Relaxed structures: Mo3C2

In Mo3C2, every Mo atom was replaced by Ti, V or W. Each began in the structure of Mo3C2, and the atoms and the lattice relaxed within its symmetry.

Mo3C2 (R-3c), relaxed in r2SCAN (our DFT code):
{"group": "R-3c", "cell": {"a": 5.16, "c": 15.207}, "sites": [["C", "12c", 0, 0, 0.1595], ["Mo", "18e", 0, 0.3226, 0.25]]}

Mo3C2 (R-3c), relaxed in PBEsol (our DFT code):
{"group": "R-3c", "cell": {"a": 5.131, "c": 15.102}, "sites": [["C", "12c", 0, 0, 0.1601], ["Mo", "18e", 0, 0.3231, 0.25]]}

Mo3C2 (R-3c), relaxed in vdW-DF3-opt2 (Quantum ESPRESSO):
{"group": "R-3c", "cell": {"a": 5.157, "c": 15.206}, "sites": [["C", "12c", 0, 0, 0.1601], ["Mo", "18e", 0, 0.3236, 0.75]]}

Mo3C2 (R-3c), relaxed in BLYP (VASP):
{"group": "R-3c", "cell": {"a": 5.253, "c": 15.4}, "sites": [["C", "12c", 0, 0, 0.1589], ["Mo", "18e", 0, 0.3214, 0.25]]}

Mo3C2 (R-3c), relaxed in r2SCAN+SOC (our DFT code):
{"group": "R-3c", "cell": {"a": 5.159, "c": 15.21}, "sites": [["C", "12c", 0, 0, 0.1595], ["Mo", "18e", 0, 0.3226, 0.75]]}

Mo3C2 (R-3c), relaxed in HSE06 (our DFT code):
{"group": "R-3c", "cell": {"a": 5.117, "c": 15.138}, "sites": [["C", "12c", 0, 0, 0.1597], ["Mo", "18e", 0, 0.3222, 0.25]]}

Mo3C2 (R-3c), relaxed in LDA (SIESTA):
{"group": "R-3c", "cell": {"a": 5.116, "c": 15.06}, "sites": [["C", "12c", 0, 0, 0.1603], ["Mo", "18e", 0, 0.3236, 0.75]]}

Ti3C2 (R-3c), relaxed in r2SCAN (our DFT code):
{"group": "R-3c", "cell": {"a": 5.284, "c": 14.828}, "sites": [["C", "12c", 0, 0, 0.1592], ["Ti", "18e", 0, 0.3202, 0.75]]}

Ti3C2 (R-3c), relaxed in PBEsol (our DFT code):
{"group": "R-3c", "cell": {"a": 5.249, "c": 14.688}, "sites": [["C", "12c", 0, 0, 0.1597], ["Ti", "18e", 0, 0.3211, 0.75]]}

Ti3C2 (R-3c), relaxed in r2SCAN+SOC (our DFT code):
{"group": "R-3c", "cell": {"a": 5.283, "c": 14.83}, "sites": [["C", "12c", 0, 0, 0.1592], ["Ti", "18e", 0, 0.3202, 0.75]]}

Ti3C2 (R-3c), relaxed in HSE06 (our DFT code):
{"group": "R-3c", "cell": {"a": 5.253, "c": 14.741}, "sites": [["C", "12c", 0, 0, 0.1596], ["Ti", "18e", 0, 0.3201, 0.25]]}

V3C2 (R-3c), relaxed in vdW-DF3-opt2 (Quantum ESPRESSO):
{"group": "R-3c", "cell": {"a": 5.053, "c": 13.753}, "sites": [["C", "12c", 0, 0, 0.1575], ["V", "18e", 0, 0.3213, 0.75]]}

V3C2 (R-3c), relaxed in BLYP (VASP):
{"group": "R-3c", "cell": {"a": 5.151, "c": 13.969}, "sites": [["C", "12c", 0, 0, 0.1559], ["V", "18e", 0, 0.319, 0.25]]}

V3C2 (R-3c), relaxed in r2SCAN+SOC (our DFT code):
{"group": "R-3c", "cell": {"a": 5.061, "c": 13.752}, "sites": [["C", "12c", 0, 0, 0.157], ["V", "18e", 0, 0.321, 0.75]]}

V3C2 (R-3c), relaxed in HSE06 (our DFT code):
{"group": "R-3c", "cell": {"a": 5.036, "c": 13.548}, "sites": [["C", "12c", 0, 0, 0.1571], ["V", "18e", 0, 0.3227, 0.75]]}

V3C2 (R-3c), relaxed in LDA (SIESTA):
{"group": "R-3c", "cell": {"a": 5.0, "c": 13.653}, "sites": [["C", "12c", 0, 0, 0.1578], ["V", "18e", 0, 0.3215, 0.25]]}

W3C2 (R-3c), relaxed in r2SCAN (our DFT code):
{"group": "R-3c", "cell": {"a": 5.14, "c": 15.337}, "sites": [["C", "12c", 0, 0, 0.1609], ["W", "18e", 0, 0.3263, 0.25]]}

W3C2 (R-3c), relaxed in PBEsol (our DFT code):
{"group": "R-3c", "cell": {"a": 5.126, "c": 15.242}, "sites": [["C", "12c", 0, 0, 0.1613], ["W", "18e", 0, 0.3265, 0.25]]}

W3C2 (R-3c), relaxed in r2SCAN+SOC (our DFT code):
{"group": "R-3c", "cell": {"a": 5.138, "c": 15.338}, "sites": [["C", "12c", 0, 0, 0.1609], ["W", "18e", 0, 0.3265, 0.25]]}

W3C2 (R-3c), relaxed in HSE06 (our DFT code):
{"group": "R-3c", "cell": {"a": 5.117, "c": 15.292}, "sites": [["C", "12c", 0, 0, 0.161], ["W", "18e", 0, 0.3259, 0.25]]}

Ti3C2 (R-3c), held on the lattice of Mo3C2, relaxed in r2SCAN (our DFT code):
{"group": "R-3c", "cell": {"a": 5.16, "c": 15.208}, "sites": [["C", "12c", 0, 0, 0.1606], ["Ti", "18e", 0, 0.3222, 0.25]]}

Ti3C2 (R-3c), held on the lattice of Mo3C2, relaxed in PBEsol (our DFT code):
{"group": "R-3c", "cell": {"a": 5.131, "c": 15.102}, "sites": [["C", "12c", 0, 0, 0.161], ["Ti", "18e", 0, 0.323, 0.25]]}

Ti3C2 (R-3c), held on the lattice of Mo3C2, relaxed in r2SCAN+SOC (our DFT code):
{"group": "R-3c", "cell": {"a": 5.159, "c": 15.21}, "sites": [["C", "12c", 0, 0, 0.1606], ["Ti", "18e", 0, 0.3222, 0.25]]}

Ti3C2 (R-3c), held on the lattice of Mo3C2, relaxed in HSE06 (our DFT code):
{"group": "R-3c", "cell": {"a": 5.117, "c": 15.139}, "sites": [["C", "12c", 0, 0, 0.161], ["Ti", "18e", 0, 0.3225, 0.75]]}
